Relaxed structures: Mo

Biaxial strain was applied to pure Mo in the (111) plane. Positive strain is tensile. The atoms and the rest of the lattice relaxed, so that the only stress is the imposed one.

Mo (Im-3m), relaxed in r2SCAN-L (VASP):
{"group": "Im-3m", "cell": {"a": 3.162}, "sites": [["Mo", "2a", 0, 0, 0]]}

Mo (Im-3m), -0.75% biaxial strain in the (111) plane, relaxed in r2SCAN (VASP):
{"group": "R-3m", "cell": {"a": 4.426, "c": 2.751}, "sites": [["Mo", "3a", 0, 0, 0]]}

Mo (Im-3m), -0.75% biaxial strain in the (111) plane, relaxed in PBEsol (Quantum ESPRESSO):
{"group": "R-3m", "cell": {"a": 4.388, "c": 2.728}, "sites": [["Mo", "3a", 0, 0, 0]]}

Mo (Im-3m), -0.75% biaxial strain in the (111) plane, relaxed in r2SCAN-L (VASP):
{"group": "R-3m", "cell": {"a": 4.438, "c": 2.757}, "sites": [["Mo", "3a", 0, 0, 0]]}

Mo (Im-3m), -0.75% biaxial strain in the (111) plane, relaxed in AM05 (SIESTA):
{"group": "R-3m", "cell": {"a": 4.392, "c": 2.729}, "sites": [["Mo", "3a", 0, 0, 0]]}

Mo (Im-3m), -1.5% biaxial strain in the (111) plane, relaxed in r2SCAN (VASP):
{"group": "R-3m", "cell": {"a": 4.393, "c": 2.774}, "sites": [["Mo", "3a", 0, 0, 0]]}

Mo (Im-3m), -1.5% biaxial strain in the (111) plane, relaxed in PBEsol (Quantum ESPRESSO):
{"group": "R-3m", "cell": {"a": 4.355, "c": 2.752}, "sites": [["Mo", "3a", 0, 0, 0]]}

Mo (Im-3m), -1.5% biaxial strain in the (111) plane, relaxed in r2SCAN-L (VASP):
{"group": "R-3m", "cell": {"a": 4.404, "c": 2.78}, "sites": [["Mo", "3a", 0, 0, 0]]}

Mo (Im-3m), -1.5% biaxial strain in the (111) plane, relaxed in AM05 (SIESTA):
{"group": "R-3m", "cell": {"a": 4.359, "c": 2.752}, "sites": [["Mo", "3a", 0, 0, 0]]}

Mo (Im-3m), -2.25% biaxial strain in the (111) plane, relaxed in r2SCAN (VASP):
{"group": "R-3m", "cell": {"a": 4.359, "c": 2.8}, "sites": [["Mo", "3a", 0, 0, 0]]}

Mo (Im-3m), -2.25% biaxial strain in the (111) plane, relaxed in PBEsol (Quantum ESPRESSO):
{"group": "R-3m", "cell": {"a": 4.322, "c": 2.774}, "sites": [["Mo", "3a", 0, 0, 0]]}

Mo (Im-3m), -2.25% biaxial strain in the (111) plane, relaxed in r2SCAN-L (VASP):
{"group": "R-3m", "cell": {"a": 4.371, "c": 2.805}, "sites": [["Mo", "3a", 0, 0, 0]]}

Mo (Im-3m), -2.25% biaxial strain in the (111) plane, relaxed in AM05 (SIESTA):
{"group": "R-3m", "cell": {"a": 4.325, "c": 2.775}, "sites": [["Mo", "3a", 0, 0, 0]]}

Mo (Im-3m), -2.25% biaxial strain in the (111) plane, other dimensions held, relaxed in r2SCAN (VASP):
{"group": "R-3m", "cell": {"a": 4.359, "c": 2.731}, "sites": [["Mo", "3a", 0, 0, 0]]}

Mo (Im-3m), -2.25% biaxial strain in the (111) plane, other dimensions held, relaxed in PBEsol (Quantum ESPRESSO):
{"group": "R-3m", "cell": {"a": 4.322, "c": 2.708}, "sites": [["Mo", "3a", 0, 0, 0]]}

Mo (Im-3m), -2.25% biaxial strain in the (111) plane, other dimensions held, relaxed in r2SCAN-L (VASP):
{"group": "R-3m", "cell": {"a": 4.371, "c": 2.738}, "sites": [["Mo", "3a", 0, 0, 0]]}

Mo (Im-3m), -2.25% biaxial strain in the (111) plane, other dimensions held, relaxed in AM05 (SIESTA):
{"group": "R-3m", "cell": {"a": 4.325, "c": 2.71}, "sites": [["Mo", "3a", 0, 0, 0]]}
